Relaxed structures: CrB2

In CrB2, one Cr atom in 8 was replaced by Y, Er or Re. All runs used one cell of 24 atoms, in which the atoms and the lattice relaxed.

Re substituting for Cr in CrB2 (P6/mmm), 1 in 8, spin-polarized, relaxed in r2SCAN:
{"group": "P6/mmm", "cell": {"a": 5.984, "c": 6.166}, "sites": [["B", "4h", "1/3", "2/3", 0.2489], ["B", "12o", 0.1678, 0.3357, 0.254], ["Cr", "1b", 0, 0, 0.5], ["Cr", "3f", 0, 0.5, 0], ["Cr", "3g", 0, 0.5, 0.5], ["Re", "1a", 0, 0, 0]]}

Re substituting for Cr in CrB2 (P6/mmm), 1 in 8, spin-polarized, relaxed in PBEsol:
{"group": "P6/mmm", "cell": {"a": 5.923, "c": 6.02}, "sites": [["B", "4h", "1/3", "2/3", 0.2495], ["B", "12o", 0.1681, 0.3362, 0.2558], ["Cr", "1b", 0, 0, 0.5], ["Cr", "3f", 0, 0.5, 0], ["Cr", "3g", 0, 0.5, 0.5], ["Re", "1a", 0, 0, 0]]}

Re substituting for Cr in CrB2 (P6/mmm), 1 in 8, spin-polarized, relaxed in HSE06:
{"group": "P6/mmm", "cell": {"a": 5.987, "c": 6.208}, "sites": [["B", "4h", "1/3", "2/3", 0.2492], ["B", "12o", 0.1674, 0.3349, 0.2534], ["Cr", "1b", 0, 0, 0.5], ["Cr", "3f", 0, 0.5, 0], ["Cr", "3g", 0, 0.5, 0.5], ["Re", "1a", 0, 0, 0]]}

Re substituting for Cr in CrB2 (P6/mmm), 1 in 8, spin-polarized, relaxed in HISS:
{"group": "P6/mmm", "cell": {"a": 5.97, "c": 6.26}, "sites": [["B", "4h", "1/3", "2/3", 0.2491], ["B", "12o", 0.1672, 0.3343, 0.2529], ["Cr", "1b", 0, 0, 0.5], ["Cr", "3f", 0, 0.5, 0], ["Cr", "3g", 0, 0.5, 0.5], ["Re", "1a", 0, 0, 0]]}
